HgBiOTe (C2)

HgBiOTe was modelled from HgBiOS (C2) by replacing S by Te.

Method
We optimised the atoms and lattice with plane-wave r2SCAN in our DFT code, keeping the symmetry. We then ran the hybrid HSE06 (our DFT code) on the result. For comparison we relaxed it with PBEsol (our DFT code) and the machine-learned potential MACE-MPA-0.

Computing times, on virtual CPUs of a shared AMD EPYC server
Method | k-points | One run
r2SCAN (our DFT code) | 6×6×2 | 64 s on 1 CPU
PBEsol (our DFT code) | 6×6×2 | 43 s on 1 CPU
r2SCAN (our DFT code, second run) | 6×6×2 | 63 s on 2 CPUs
TASK (VASP) | 6×6×2 | not given
B1WC (VASP) | 4×4×1 | not given
HSE06 (our DFT code) | 4×4×1 | 50 s on 1 CPU
MACE-MPA-0 | n/a | under 1 s on 1 CPU
One run is the wall time to compute the 8-atom cell from scratch, at fixed geometry with those k-points, plus any analysis of its bands, orbitals and charges, which differs between methods.

Spin-orbit coupling is left out of the properties listed below, though the crystal holds Bi, Hg and Te.

Structure
The crystal is monoclinic (C2). Its primitive cell in POSCAR format:
HgBiOTe
1.0
2.885 -2.8743 -0.1194
2.885 2.8743 -0.1194
-2.6351 0 12.0308
O Te Hg Bi
2 2 2 2
Direct
0.7047 0.2953 0
0.1934 0.8066 0
0.5762 0.6842 0.7368
0.3158 0.4238 0.2632
0.0414 0.1876 0.4203
0.8124 0.9586 0.5797
0.1211 0.2173 0.8979
0.7827 0.8789 0.1021

Bi has 4 O at 2.26 to 2.49 Å.

Properties
Method | Band gap (eV) | Formation energy (eV/atom) | Volume per atom (Å³) | Highest TO phonon at Γ (cm⁻¹)
r2SCAN | 0.21 | −0.592 | 24.72 | n/a
HSE06 | 0.49 | n/a | n/a | n/a
PBEsol | 0.00 | −0.566 | 23.33 | 387
MACE-MPA-0 | n/a | −0.622 | 25.38 | 395

Stability
At 0 K, PBEsol finds a vibration that is very soft or unstable, though PBEsol in the program VASP finds no imaginary vibration at the zone centre.